Relaxed structures: Au2Cu

Films of Au2Cu were cut with (001), (010) or (100) faces. Each has the bulk's composition, and bare surfaces. Indices refer to the conventional cell of the ordered crystal (Pnma). On the cubic axes of the simpler crystal in which Cu and Au aren't told apart, (001) is of the type {110}, (010) is of the type {100} and (100) is of the type {110}. The in-plane lattice was held at the bulk's, and all atoms relaxed.

Au2Cu (Pnma), relaxed in PBEsol (GPAW):
{"group": "Pnma", "cell": {"a": 5.57, "b": 4.015, "c": 8.296}, "sites": [["Au", "4c", 0.0923, 0.25, 0.2338], ["Au", "4c", 0.1447, 0.25, 0.5761], ["Cu", "4c", 0.1428, 0.25, 0.912]]}

Au2Cu (Pnma), relaxed in WC (SIESTA):
{"group": "Pnma", "cell": {"a": 5.51, "b": 4.174, "c": 8.087}, "sites": [["Au", "4c", 0.0645, 0.25, 0.2259], ["Au", "4c", 0.1597, 0.25, 0.5712], ["Cu", "4c", 0.1646, 0.25, 0.9037]]}

The (001) surface of Au2Cu (Pnma), 8.3 Å film, relaxed in PBEsol (GPAW):
12
Lattice="5.5703 0 0 0 4.0151 0 0 0 20.0003" pbc="T T F"
Au 1.939 3.011 6.606
Cu 4.641 3.011 6.802
Au 0.476 1.004 7.73
Au 3.292 1.004 7.955
Cu 2.042 3.011 9.319
Au 4.744 3.011 9.429
Au 0.826 1.004 10.572
Cu 3.528 1.004 10.681
Au 2.278 3.011 12.045
Au 5.095 3.011 12.27
Cu 0.929 1.004 13.198
Au 3.632 1.004 13.394

The (001) surface of Au2Cu (Pnma), 8.3 Å film, relaxed in WC (SIESTA):
12
Lattice="5.5079 0 0 0 4.1816 0 0 0 20.0003" pbc="T T F"
Au 1.586 3.136 6.694
Cu 4.258 3.136 6.899
Au 0.165 1.045 7.747
Au 2.96 1.045 8.021
Cu 1.94 3.136 9.335
Au 4.634 3.136 9.47
Au 0.873 1.045 10.53
Cu 3.568 1.045 10.665
Au 2.548 3.136 11.979
Au 5.343 3.136 12.253
Cu 1.25 1.045 13.101
Au 3.922 1.045 13.306

The (010) surface of Au2Cu (Pnma), 8.0 Å film, relaxed in PBEsol (GPAW):
24
Lattice="8.2967 0 0 0 5.5703 0 0 0 18.9791" pbc="T T F"
Au 5.913 2.669 6.369
Au 6.532 5.454 6.369
Au 0.377 1.873 6.527
Au 3.772 4.658 6.527
Cu 3.404 1.959 6.62
Cu 0.744 4.744 6.62
Au 2.064 0.566 8.394
Au 2.085 3.351 8.394
Au 4.914 0.819 8.472
Au 7.531 3.605 8.472
Cu 7.618 0.736 8.645
Cu 4.827 3.521 8.645
Cu 3.469 2.049 10.334
Cu 0.679 4.834 10.334
Au 0.765 1.966 10.507
Au 3.383 4.751 10.507
Au 6.212 2.219 10.585
Au 6.233 5.004 10.585
Cu 7.552 0.826 12.359
Cu 4.893 3.612 12.359
Au 4.525 0.912 12.453
Au 7.92 3.697 12.453
Au 1.765 0.116 12.61
Au 2.384 2.901 12.61

The (010) surface of Au2Cu (Pnma), 8.0 Å film, relaxed in WC (SIESTA):
24
Lattice="8.0758 0 0 0 5.5079 0 0 0 18.9791" pbc="T T F"
Au 5.745 2.581 6.31
Au 6.369 5.335 6.31
Au 0.444 1.81 6.386
Cu 3.173 1.822 6.447
Cu 0.865 4.576 6.447
Au 3.594 4.564 6.386
Au 1.935 0.424 8.426
Au 4.714 0.856 8.411
Au 2.103 3.178 8.426
Au 7.4 3.609 8.411
Cu 7.379 0.831 8.548
Cu 4.734 3.585 8.548
Cu 3.341 1.922 10.431
Cu 0.696 4.676 10.431
Au 0.676 1.898 10.568
Au 5.973 2.33 10.554
Au 3.362 4.652 10.568
Au 6.141 5.083 10.554
Cu 7.211 0.932 12.532
Cu 4.903 3.686 12.532
Au 4.482 0.943 12.593
Au 7.632 3.697 12.593
Au 1.707 0.173 12.67
Au 2.331 2.927 12.67

The (100) surface of Au2Cu (Pnma), 8.3 Å film, relaxed in PBEsol (GPAW):
18
Lattice="4.0151 0 0 0 8.2967 0 0 0 20.2578" pbc="T T F"
Au 1.004 1.974 6.527
Au 1.004 4.706 6.841
Cu 1.004 7.478 7.003
Cu 3.011 3.357 7.846
Au 3.011 0.641 7.903
Au 3.011 6.12 8.066
Au 1.004 2.222 9.309
Cu 1.004 4.975 9.526
Au 1.004 7.72 9.634
Au 3.011 3.572 10.624
Cu 3.011 0.827 10.732
Au 3.011 6.371 10.949
Au 1.004 1.971 12.192
Au 1.004 4.789 12.354
Cu 1.004 7.505 12.411
Cu 3.011 3.329 13.255
Au 3.011 0.558 13.417
Au 3.011 6.122 13.731

The (100) surface of Au2Cu (Pnma), 8.3 Å film, relaxed in WC (SIESTA):
18
Lattice="4.1816 0 0 0 8.0758 0 0 0 20.2578" pbc="T T F"
Au 1.045 1.779 6.496
Au 1.045 4.527 6.945
Cu 1.045 7.198 7.145
Cu 3.136 3.197 7.743
Au 3.136 0.586 7.949
Au 3.136 5.887 8.184
Au 1.045 2.321 9.222
Cu 1.045 5.006 9.597
Au 1.045 7.648 9.743
Au 3.136 3.61 10.514
Cu 3.136 0.968 10.661
Au 3.136 6.359 11.036
Au 1.045 1.849 12.074
Au 1.045 4.624 12.309
Cu 1.045 7.235 12.515
Cu 3.136 3.16 13.113
Au 3.136 0.489 13.313
Au 3.136 5.817 13.761
